Relaxed structures: Mo3SnS7Te

The amount of Sb in Mo3SnS7Te was varied, by putting it in place of one Mo atom (site 1 of 3) in cells of 48 and 24 atoms. In each cell the atoms and the lattice relaxed.

Mo3SnS7Te (P3m1), relaxed in rVV10:
{"group": "P3m1", "cell": {"a": 3.373, "c": 25.044}, "sites": [["Mo", "1a", 0, 0, 0.1215], ["Mo", "1c", "2/3", "1/3", 0.361], ["Mo", "1c", "2/3", "1/3", 0.8786], ["S", "1a", 0, 0, 0.3018], ["S", "1a", 0, 0, 0.8175], ["S", "1a", 0, 0, 0.9397], ["S", "1c", "2/3", "1/3", 0.0605], ["S", "1c", "2/3", "1/3", 0.1826], ["S", "1c", "2/3", "1/3", 0.5657], ["S", "1c", "2/3", "1/3", 0.6995], ["Sn", "1a", 0, 0, 0.6329], ["Te", "1a", 0, 0, 0.4387]]}

Sb substituting for Mo (site 1 of 3) in Mo3SnS7Te (P3m1), 8.33% Sb, relaxed in r2SCAN+rVV10:
{"group": "P3m1", "cell": {"a": 6.728, "c": 24.921}, "sites": [["Mo", "1a", 0, 0, 0.3613], ["Mo", "1c", "2/3", "1/3", 0.1216], ["Mo", "3d", 0, 0.5, 0.3613], ["Mo", "3d", 0.0065, 0.5033, 0.8782], ["Mo", "3d", 0.1667, 0.3334, 0.1215], ["S", "1a", 0, 0, 0.0612], ["S", "1a", 0, 0, 0.1816], ["S", "1a", 0, 0, 0.5674], ["S", "1a", 0, 0, 0.6985], ["S", "1c", "2/3", "1/3", 0.303], ["S", "1c", "2/3", "1/3", 0.8193], ["S", "1c", "2/3", "1/3", 0.9372], ["S", "3d", 0.0001, 0.5, 0.1816], ["S", "3d", 0.0004, 0.5002, 0.5671], ["S", "3d", 0.1667, 0.3333, 0.303], ["S", "3d", 0.1762, 0.3523, 0.8169], ["S", "3d", 0.1772, 0.3545, 0.9401], ["S", "3d", 0.5001, 0.0002, 0.0613], ["S", "3d", 0.5001, 0.0003, 0.6983], ["Sb", "1a", 0, 0, 0.8791], ["Sn", "1c", "2/3", "1/3", 0.6329], ["Sn", "3d", 0.1667, 0.3334, 0.6332], ["Te", "1c", "2/3", "1/3", 0.4373], ["Te", "3d", 0.1667, 0.3334, 0.4373]]}

Sb substituting for Mo (site 1 of 3) in Mo3SnS7Te (P3m1), 8.33% Sb, relaxed in rVV10:
{"group": "P3m1", "cell": {"a": 6.841, "c": 24.836}, "sites": [["Mo", "1a", 0, 0, 0.3611], ["Mo", "1c", "2/3", "1/3", 0.1215], ["Mo", "3d", 0.0078, 0.5039, 0.8779], ["Mo", "3d", 0.1667, 0.3334, 0.1213], ["Mo", "3d", 0.5, 0, 0.3611], ["S", "1a", 0, 0, 0.0601], ["S", "1a", 0, 0, 0.1822], ["S", "1a", 0, 0, 0.5663], ["S", "1a", 0, 0, 0.7007], ["S", "1c", "2/3", "1/3", 0.3023], ["S", "1c", "2/3", "1/3", 0.8182], ["S", "1c", "2/3", "1/3", 0.9378], ["S", "3d", 0.0002, 0.5001, 0.1823], ["S", "3d", 0.0013, 0.5006, 0.5656], ["S", "3d", 0.1667, 0.3334, 0.3022], ["S", "3d", 0.1776, 0.3552, 0.8155], ["S", "3d", 0.179, 0.3581, 0.9412], ["S", "3d", 0.5002, 0.0004, 0.0603], ["S", "3d", 0.5007, 0.0014, 0.6998], ["Sb", "1a", 0, 0, 0.8792], ["Sn", "1c", "2/3", "1/3", 0.6324], ["Sn", "3d", "1/6", 0.3333, 0.6337], ["Te", "1c", "2/3", "1/3", 0.4388], ["Te", "3d", 0.1666, 0.3332, 0.4387]]}

Sb substituting for Mo (site 1 of 3) in Mo3SnS7Te (P3m1), 16.7% Sb, relaxed in r2SCAN+rVV10:
24
Lattice="3.3652 0 0 -1.6826 -2.9143 0 0 0 -50.3347" pbc="T T T"
S 1.683 -0.971 -48.795
Mo 0 -1.943 -47.295
S 1.683 -0.971 -45.795
S 0 -1.943 -42.773
Sn 1.683 -0.971 -41.146
S 0 -1.943 -39.503
Te 1.683 -0.971 -36.253
Mo 0 -1.943 -34.361
S 1.683 -0.971 -32.907
S 0 -1.943 -29.881
Mo 1.683 -0.971 -28.384
S 0 -1.943 -26.883
S 1.683 -0.971 -23.832
Sb 0 -1.943 -22.091
S 1.683 -0.971 -20.344
S 0 -1.943 -17.376
Sn 1.683 -0.971 -15.753
S 0 -1.943 -14.108
Te 1.683 -0.971 -10.894
Mo 0 -1.943 -9.002
S 1.683 -0.971 -7.549
S 0 -1.943 -4.529
Mo 1.683 -0.971 -3.03
S 0 -1.943 -1.531

Sb substituting for Mo (site 1 of 3) in Mo3SnS7Te (P3m1), 16.7% Sb, relaxed in rVV10:
24
Lattice="3.4223 0 0 -1.7112 -2.9638 0 0 0 -50.093" pbc="T T T"
S 1.711 -0.988 -48.576
Mo 0 -1.976 -47.059
S 1.711 -0.988 -45.543
S 0 -1.976 -42.613
Sn 1.711 -0.988 -40.955
S 0 -1.976 -39.277
Te 1.711 -0.988 -36.124
Mo 0 -1.976 -34.198
S 1.711 -0.988 -32.736
S 0 -1.976 -29.757
Mo 1.711 -0.988 -28.246
S 0 -1.976 -26.727
S 1.711 -0.988 -23.753
Sb 0 -1.976 -21.972
S 1.711 -0.988 -20.182
S 0 -1.976 -17.343
Sn 1.711 -0.988 -15.687
S 0 -1.976 -14.004
Te 1.711 -0.988 -10.885
Mo 0 -1.976 -8.956
S 1.711 -0.988 -7.497
S 0 -1.976 -4.524
Mo 1.711 -0.988 -3.009
S 0 -1.976 -1.492
